Monoclinic Sr2SnH8 from first principles

Sr2SnH8 was derived from Sr2SnF8 (C2/m) by replacing F by H.

r2SCAN: meta-GGA DFT (VASP), gave the structure
HSE06: hybrid DFT (VASP), at the r2SCAN geometry
PBEsol: plane-wave DFT (GPAW), relaxed for itself

Computing times, on virtual CPUs of a shared Intel Xeon server
Method | k-points | One run
r2SCAN (VASP) | 5×5×6 | not given
PBEsol (GPAW) | 5×5×6 | 2.1 min on 2 CPUs
revTPSS (VASP) | 5×5×6 | not given
DD-r2SCANH (VASP) | 3×3×3 | not given
HSE06 (VASP) | 3×3×4 | not given
One run is the wall time to compute the 11-atom cell from scratch, at fixed geometry with those k-points, plus any analysis of its bands, orbitals and charges, which differs between methods. One run of DD-r2SCANH (VASP) leaves out the run for its permittivity. Semilocal runs correct the energies, forces and stresses of HSE06 (VASP) for a coarse k-mesh, and a single run's time leaves them out.

Optical values are for the mean permittivity over polarisations, from direct transitions, broadened by 0.1 eV or more, and lack excitons, local fields and phonons. They have a k-mesh of their own (8×8×8), which can leave them a few per cent off. For HSE06 they come from the transitions of r2SCAN, all moved by the difference between the direct gaps, which can jump by a few tenths of an eV where that gap changes its k-point or its bands. The onset of absorption is not the band gap. In tests on known crystals, it was typically 23% too low in PBEsol and 8% too low in r2SCAN, but 9% too high with the hybrid HSE06. In tests on transparent crystals, the index at 589 nm was typically 11% too high in PBEsol and 6% too high in r2SCAN, and 3 or 4% off with the hybrid HSE06. The HSE06 k-mesh is coarse, which can put its gap about 0.05 eV off.

The crystal is monoclinic (C2/m). Its primitive cell in fractional coordinates:
a, b, c = 6.196, 6.196, 4.621 Å; α, β, γ = 105.27°, 105.27°, 74.48°
H 0.1052 0.1052 0.7519
H 0.8948 0.8948 0.2481
H 0.4086 0.4086 0.1931
H 0.5914 0.5914 0.8069
H 0.9541 0.2972 0.256
H 0.0459 0.7028 0.744
H 0.7028 0.0459 0.744
H 0.2972 0.9541 0.256
Sr 0.3314 0.3314 0.6402
Sr 0.6686 0.6686 0.3598
Sn 0 0 0

Sr has 8 H at 2.41 to 2.56 Å; Sn has 6 H at 1.78 to 1.90 Å.

Property | r2SCAN | HSE06 | PBEsol
Band gap (eV) | 2.62 | 3.19 | 2.07
Formation energy (eV/atom) | −0.179 | n/a | −0.141
Volume per atom (Å³) | 14.66 | n/a | 14.26
Onset of strong absorption (10 per μm), in eV | 3.92 | 4.41 | 3.24
Reflectance at 589 nm (%) | 11.5 | 10.3 | 15.5
Refractive index at 589 nm | 2.03 | 1.94 | 2.30

In r2SCAN the gap is indirect; the valence edge is mainly H s; the conduction edge is mainly Sn s and H s. The hybrid DD-r2SCANH in the program VASP disagrees on the band gap, giving 4.10 eV.

At 0 K, the machine-learned potential PET-MAD-S 1.6+D3(BJ) finds almost no stiffness against one strain.